Computed properties of Al2B3N2P3 (Cm)

The starting structure is that of BP (F-43m), with 2/5 of the P replaced by N and 2/5 of the B replaced by Al in one ordered arrangement.

We optimised the atoms and lattice with plane-wave LDA in VASP, keeping the symmetry. For comparison we relaxed it with the machine-learned potential MACE-MPA-0.

Computing times, on virtual CPUs of a shared server
Method | k-points | One run
LDA (VASP) | 11×8×11 | 2.9 min on 6 CPUs
MACE-MPA-0 | n/a | under 1 s on 1 CPU
One run is the wall time to compute the 10-atom cell from scratch, at fixed geometry with those k-points, plus any analysis of its bands, orbitals and charges, which differs between methods.

The density of states is a broadened average over interpolated bands, and can be 20% or more from the value at the Fermi level itself. The formation energy's elemental references include orthorhombic P.

data_Al2B3N2P3
_symmetry_space_group_name_H-M 'Cm'
_symmetry_Int_Tables_number 8
_cell_length_a 19.306
_cell_length_b 3.004
_cell_length_c 4.096
_cell_angle_alpha 90
_cell_angle_beta 101.43
_cell_angle_gamma 90
loop_
_atom_site_label
_atom_site_fract_x
_atom_site_fract_y
_atom_site_fract_z
B1 0.409 0 0.3779
B2 0.836 0 0.8959
B3 0.5398 0 0.4845
N1 0.4774 0 0.6483
N2 0.9038 0 0.1682
Al1 0.9807 0 0.9346
Al2 0.2084 0 0.3612
P1 0.329 0 0.5988
P2 0.732 0 0.9189
P3 0.0838 0 0.3617

Property | Method and value
Formation energy (eV/atom) | LDA gives −0.521, MACE-MPA-0 gives −0.368
Volume per atom (Å³) | LDA gives 11.64, MACE-MPA-0 gives 12.34
Bulk modulus (GPa) | MACE-MPA-0 gives 87
Density of states at E_F (states/eV per atom) | LDA gives 0.12

It has no band gap in LDA.

At 0 K, MACE-MPA-0 finds it unstable, with imaginary vibration in a supercell of 80 atoms (down to 109i cm⁻¹).